CeTiS2 (R-3m)

The starting structure is that of CeO (Fm-3m), with half of the Ce replaced by Ti and O replaced by S in one ordered arrangement.

How was it computed?
We optimised the atoms and lattice with plane-wave PBEsol in VASP, keeping the symmetry. For comparison we relaxed it with the machine-learned potential MACE-MPA-0.

Computing times, on virtual CPUs of a shared server
Method | k-points | One run
PBEsol (VASP) | 11×11×11 | 1.8 min on 2 CPUs
MACE-MPA-0 | n/a | under 1 s on 1 CPU
One run is the wall time to compute the 4-atom cell from scratch, at fixed geometry with those k-points, plus any analysis of its bands, orbitals and charges, which differs between methods.

The density of states is a broadened average over interpolated bands, and can be 20% or more from the value at the Fermi level itself. The orbitals' densities at the program's own Fermi level add up to more than the PBEsol density of states. Two such values in three are over 10% too low, and some by half. The formation energy's elemental references include the S8 molecule. The Fermi velocity is from interpolated bands, which at times puts it 10 to 20% too low.

What does the calculation predict?
Property | PBEsol | MACE-MPA-0
Formation energy (eV/atom) | −1.698 | −1.608
Volume per atom (Å³) | 17.98 | 18.68
Bulk modulus (GPa) | n/a | 81
Density of states at E_F (states/eV per atom) | 1.44 | n/a
Mean Fermi velocity (10⁵ m/s) | 2.1 | n/a

It has no band gap in PBEsol, and the states at the Fermi level are mainly Ce f.

What is known of its stability?
At 0 K, MACE-MPA-0 finds it unstable, with imaginary vibration in a supercell of 32 atoms (down to 70i cm⁻¹).

Where are the atoms?
The crystal is trigonal (R-3m). Its primitive cell in POSCAR format:
CeTiS2
1.0
-1.8671 3.2339 0
1.8671 3.2339 0
-1.8671 -1.078 -5.9555
S Ti Ce
2 1 1
Direct
0.7379 0.5242 0.7863
0.2621 0.4758 0.2137
0 0 0
0.5 0 0.5